Relaxed structures: SnSiTe

Sheets with different numbers of (001) layers were taken from layered SnSiTe, stacked as in the bulk. Indices refer to the conventional cell of the ordered crystal (P4/nmm). Each sheet stands free in vacuum, and its atoms and in-plane lattice relaxed.

SnSiTe (P4/nmm), relaxed in rVV10:
{"group": "P4/nmm", "origin": 2, "cell": {"a": 3.802, "c": 11.047}, "sites": [["Si", "2a", 0.25, 0.75, 0], ["Sn", "2c", 0.25, 0.25, 0.7739], ["Te", "2c", 0.25, 0.25, 0.3655]]}

A sheet of SnSiTe (P4/nmm), 1 layer, relaxed in rVV10:
6
Lattice="3.7885 0 0 0 3.7885 0 0 0 21.0756" pbc="T T F"
Te 1.894 0 6.502
Sn 0 1.894 8.05
Si 0 0 10.538
Si 1.894 1.894 10.538
Sn 1.894 0 13.025
Te 0 1.894 14.573

A sheet of SnSiTe (P4/nmm), 2 layers, relaxed in rVV10:
12
Lattice="3.8045 0 0 0 3.8045 0 0 0 32.1093" pbc="T T F"
Te 1.902 0 6.629
Sn 0 1.902 8.165
Si 0 0 10.622
Si 1.902 1.902 10.622
Sn 1.902 0 13.058
Te 0 1.902 14.596
Te 1.902 0 17.513
Sn 0 1.902 19.051
Si 0 0 21.487
Si 1.902 1.902 21.487
Sn 1.902 0 23.945
Te 0 1.902 25.481
